Magnetic moments of Zn3CrAlO6 (R3m)

The starting structure is that of Zn3InGaO6 (R3m), with In replaced by Cr, and Ga replaced by Al.

VASP relaxed the atoms and the lattice in PBE+U, with PBE PAW potentials (O, Al, Cr_pv, Zn), a 520 eV cutoff, Gaussian smearing of 0.05 eV, U = 3.7 eV on Cr d and 8×8×8 k-points along the computed cell's own vectors. r2SCAN was run once at that geometry, with no U, from the same starting spins. Its potential for Cr has the 3p shell in the core. The spins are collinear and spin–orbit coupling is left out, so no moment has an orbital part. An atom's moment is the part within a sphere round it, so the atoms' moments needn't add up to the cell's. In a test, such moments on V to Ni lay typically 0.2 to 0.4 μB from measured ordered moments. In a test, a search of spin orders like the one below ended with antiparallel spins for three in four known antiferromagnets, and with parallel ones for seven in eight ferromagnets.

Computing times, on virtual CPUs of a shared Intel Xeon server
Method | k-points | Work | Runs | Total CPU time
PBE+U (VASP) | 8×8×8 | 1 cell of 11 atoms, relaxed | 6 | 7.2 h
r2SCAN (VASP) | 8×8×8 | 1 cell of 11 atoms, fixed geometry | 1 | 50 min
A total includes any relaxation, mostly from another method's geometry, and further runs for band edges, spin states, other properties or references, whose cells and meshes can differ.

The PBE+U formation energy is against the pure elements, each relaxed by the same method but with no U on Cr. It includes the fitted corrections of Wang et al. (2021) that the Materials Project uses: −0.687 eV for each O and −1.999 eV for each Cr. In a test on known compounds, such values lay typically 0.05 eV per atom from measured enthalpies, and over 0.18 in one case of ten. It doesn't show whether the crystal is stable against other compounds.

The crystal is trigonal (R3m). Its 11-atom cell in JSON:
{"lattice_angstrom": [[1.5988, 2.7692, 0.0], [-1.5988, 2.7692, 0.0], [0.0, -1.8461, 13.9079]], "species": ["O", "O", "O", "O", "O", "O", "Al", "Cr", "Zn", "Zn", "Zn"], "fractional": [[0.086, 0.086, 0.2581], [0.9101, 0.9101, 0.7304], [0.818, 0.818, 0.4539], [0.1974, 0.1974, 0.5923], [0.3084, 0.3084, 0.9253], [0.6878, 0.6878, 0.0635], [0.864, 0.864, 0.592], [0.9981, 0.9981, 0.9943], [0.7355, 0.7355, 0.2064], [0.2608, 0.2608, 0.7823], [0.1339, 0.1339, 0.4016]]}

Spin moments in μB, in the same order of atoms:
PBE+U: 0.00 0.00 0.00 0.00 −0.06 −0.06 0.00 3.02 0.00 0.00 0.00
r2SCAN: 0.00 0.00 0.00 0.00 −0.03 −0.03 0.00 2.97 0.00 0.00 0.00

Net spin moment of the 11-atom cell: PBE+U gives 3.00 μB, r2SCAN gives 3.02 μB
Formation energy: PBE+U gives −2.272 eV/atom
Volume: PBE+U gives 11.20 Å³ per atom

In PBE+U the state given has parallel spins, and a gap at the computed k-points. Its spins started with sizes of 4 μB on Cr. The crystal was first relaxed from a start with parallel spins, and two other patterns of signs were then tried at that geometry. The first state is the one given. The nearest other had antiparallel spins that cancel, and lay within 1 meV per atom of Cr of it, above or below. So small a difference leaves the true order open. The relaxation kept the symmetry of the atoms and their starting spins. Any distortions of under 0.02 Å were then averaged out.